W6S3O (Amm2)

W6S3O was modelled from Nb3S2 (I4/mmm) by replacing Nb by W, then replacing 25% of the S by Se in an ordered pattern, then replacing Se by O.

Method
The geometry is from r2SCAN+rVV10 (our DFT code, 500 eV cutoff) under symmetry constraints. Single-point runs followed with the hybrid HSE06 (our DFT code). Values from rVV10 (our DFT code) follow a separate relaxation.

Computing times, on virtual CPUs of a shared AMD EPYC server
Method | k-points | One run
r2SCAN+rVV10 (our DFT code) | 7×7×7 | 2.2 min on 1 CPU
r2SCAN+rVV10 (VASP) | 7×7×7 | not given
rVV10 (our DFT code) | 7×7×7 | 84 s on 1 CPU
mBEEF (VASP) | 7×7×7 | not given
SCAN (VASP) | 7×7×7 | not given
HSE06 (our DFT code) | 7×7×7 | 3.7 min on 8 CPUs
One run is the wall time to compute the 10-atom cell from scratch, at fixed geometry with those k-points, plus any analysis of its bands, orbitals and charges, which differs between methods.

A machine-learned potential finds that this structure, once disturbed, distorts and gains at least 9 meV per atom. The formation energy's elemental references include the S8 molecule. HSE06 tends to make a metal's bands too wide and its moments too large, so a GGA is often nearer to measurement. The density of states is a broadened average over interpolated bands, and can be 20% or more from the value at the Fermi level itself. The k-mesh alone can make changes of about 3% in the density of states, so its trend here is hardly resolved.

Structure
{"space_group": "Amm2 (No. 38)", "abc_angstrom": [4.007, 4.005, 20.118], "angles": [90, 90, 90], "sites": [["O", "2a", 0, 0, 0.8573], ["S", "2b", 0.5, 0, 0.3154], ["S", "2b", 0.5, 0, 0.6708], ["S", "2a", 0, 0, 0.1724], ["W", "2a", 0, 0, 0.9987], ["W", "2b", 0.5, 0, 0.497], ["W", "2a", 0, 0, 0.6029], ["W", "2b", 0.5, 0, 0.1023], ["W", "2b", 0.5, 0, 0.8916], ["W", "2a", 0, 0, 0.3917]]}

Properties
Property | Method and value
Formation energy (eV/atom) | r2SCAN+rVV10 gives −0.226, rVV10 gives −0.225
Volume per atom (Å³) | r2SCAN+rVV10 gives 16.14, rVV10 gives 16.71
Density of states at E_F (states/eV per atom) | r2SCAN+rVV10 gives 0.71, HSE06 gives 0.59, rVV10 gives 0.75

It has no band gap in r2SCAN+rVV10, and the states at the Fermi level are mainly W d. It has none in HSE06 either.